Relaxed structures: Ge

Films of Ge with (001) faces were cut to different thicknesses. Hydrogen caps every broken bond. The in-plane lattice was held at the bulk's, and all atoms relaxed.

The (001) surface of Ge (P43212), 3.6 Å film, hydrogen-capped, relaxed in PBE (GPAW):
14
Lattice="6.0164 0 0 0 6.0164 0 0 0 16.9986" pbc="T T F"
H 0.178 4.06 5.457
H 2.568 4.761 5.725
H 5.528 1.192 6.013
Ge 1.238 4.542 6.506
Ge 0.266 0.679 7.295
H 3.222 5.844 7.827
Ge 1.357 2.733 8.191
Ge 4.365 0.275 8.808
H 0.214 3.181 9.171
Ge 3.274 2.329 9.704
Ge 4.246 4.483 10.492
H 2.52 1.817 10.986
H 5.576 4.264 11.273
H 3.186 4.964 11.541

The (001) surface of Ge (P43212), 5.3 Å film, hydrogen-capped, relaxed in PBE (GPAW):
17
Lattice="6.0164 0 0 0 6.0164 0 0 0 18.7793" pbc="T T F"
H 0.795 0.983 6.099
H 5.601 3.62 6.465
H 2.068 3.814 6.515
H 3.126 0.496 6.616
Ge 0.785 4.027 7.391
Ge 0.463 0.47 7.545
Ge 4.068 0.72 7.842
Ge 1.02 2.288 9.18
Ge 3.478 2.539 9.39
Ge 3.728 4.997 9.599
Ge 5.296 1.948 10.938
Ge 5.546 5.553 11.235
Ge 1.989 5.232 11.389
H 5.52 2.89 12.163
H 2.396 0.416 12.314
H 2.202 3.948 12.264
H 5.033 5.221 12.681

The (001) surface of Ge (P43212), 7.1 Å film, hydrogen-capped, relaxed in PBE (GPAW):
20
Lattice="6.0164 0 0 0 6.0164 0 0 0 20.56" pbc="T T F"
H 0.844 1.032 6.145
H 3.15 0.597 6.521
H 5.576 3.655 6.511
H 2.045 3.847 6.554
Ge 0.763 4.063 7.434
Ge 0.46 0.515 7.578
Ge 4.058 0.795 7.777
Ge 1 2.325 9.24
Ge 3.474 2.547 9.401
Ge 3.756 5.037 9.498
Ge 5.268 2.029 11.062
Ge 5.551 5.555 11.159
Ge 2.008 5.333 11.32
Ge 4.967 3.803 12.783
Ge 2.548 3.523 12.982
Ge 2.245 1.055 13.126
H 3.449 0.647 14.049
H 0.963 0.839 14.006
H 5.874 3.605 14.039
H 2.164 4.041 14.415

The (001) surface of Ge (P43212), 8.9 Å film, hydrogen-capped, relaxed in PBE (GPAW):
23
Lattice="6.0164 0 0 0 6.0164 0 0 0 22.3407" pbc="T T F"
H 0.904 1.041 6.153
H 3.203 0.635 6.495
H 5.591 3.663 6.524
H 2.062 3.838 6.55
Ge 0.788 4.065 7.44
Ge 0.504 0.52 7.582
Ge 4.101 0.816 7.76
Ge 1.027 2.327 9.255
Ge 3.504 2.543 9.415
Ge 3.801 5.035 9.449
Ge 5.294 2.031 11.098
Ge 2.031 5.294 11.243
Ge 5.543 5.543 11.17
Ge 2.543 3.504 12.925
Ge 5.035 3.801 12.891
Ge 2.327 1.027 13.086
Ge 0.816 4.101 14.581
Ge 0.52 0.504 14.759
Ge 4.065 0.788 14.9
H 3.838 2.062 15.79
H 0.635 3.203 15.846
H 3.663 5.591 15.816
H 1.041 0.904 16.188
